Relaxed structures: TaCo2

The amount of Ti in TaCo2 was varied, by putting it in place of one Co atom in cells of 24 and 6 atoms. In each cell the atoms and the lattice relaxed.

TaCo2 (Fd-3m), spin-polarized, relaxed in SCAN (GPAW):
{"group": "Fd-3m", "origin": 2, "cell": {"a": 6.717}, "sites": [["Co", "16d", 0, 0, 0.5], ["Ta", "8a", 0.125, 0.125, 0.125]]}

Ti substituting for Co in TaCo2 (Fd-3m), 6.25% Ti, spin-polarized, relaxed in r2SCAN (VASP):
{"group": "R-3m", "cell": {"a": 9.634, "c": 11.735}, "sites": [["Co", "9e", 0, 0.5, 0], ["Co", "18g", 0, 0.2503, 0.5], ["Co", "18h", 0.0852, 0.1704, 0.1674], ["Ta", "6c", 0, 0, 0.3759], ["Ta", "18h", 0.008, 0.504, 0.3744], ["Ti", "3a", 0, 0, 0]]}

Ti substituting for Co in TaCo2 (Fd-3m), 6.25% Ti, spin-polarized, relaxed in PBEsol (GPAW):
{"group": "R-3m", "cell": {"a": 9.509, "c": 11.502}, "sites": [["Co", "9e", 0, 0.5, 0], ["Co", "18g", 0, 0.249, 0.5], ["Co", "18h", 0.0848, 0.1695, 0.1656], ["Ta", "6c", 0, 0, 0.3765], ["Ta", "18h", 0.0108, 0.5054, 0.3744], ["Ti", "3a", 0, 0, 0]]}

Ti substituting for Co in TaCo2 (Fd-3m), 6.25% Ti, spin-polarized, relaxed in OFR2 (VASP) (doubtful):
{"group": "R-3m", "cell": {"a": 9.492, "c": 11.485}, "sites": [["Co", "9e", 0, 0.5, 0], ["Co", "18g", 0, 0.2492, 0.5], ["Co", "18h", 0.085, 0.1701, 0.1657], ["Ta", "6c", 0, 0, 0.3763], ["Ta", "18h", 0.0106, 0.5053, 0.3743], ["Ti", "3a", 0, 0, 0]]}

Ti substituting for Co in TaCo2 (Fd-3m), 25% Ti, spin-polarized, relaxed in r2SCAN (VASP):
{"group": "R-3m", "cell": {"a": 4.946, "c": 11.367}, "sites": [["Co", "9d", 0, 0.5, 0.5], ["Ta", "6c", 0, 0, 0.3748], ["Ti", "3a", 0, 0, 0]]}

Ti substituting for Co in TaCo2 (Fd-3m), 25% Ti, spin-polarized, relaxed in PBEsol (GPAW):
{"group": "R-3m", "cell": {"a": 4.907, "c": 11.386}, "sites": [["Co", "9d", 0, 0.5, 0.5], ["Ta", "6c", 0, 0, 0.3735], ["Ti", "3a", 0, 0, 0]]}

Ti substituting for Co in TaCo2 (Fd-3m), 25% Ti, spin-polarized, relaxed in OFR2 (VASP):
{"group": "R-3m", "cell": {"a": 4.912, "c": 11.343}, "sites": [["Co", "9d", 0, 0.5, 0.5], ["Ta", "6c", 0, 0, 0.3744], ["Ti", "3a", 0, 0, 0]]}
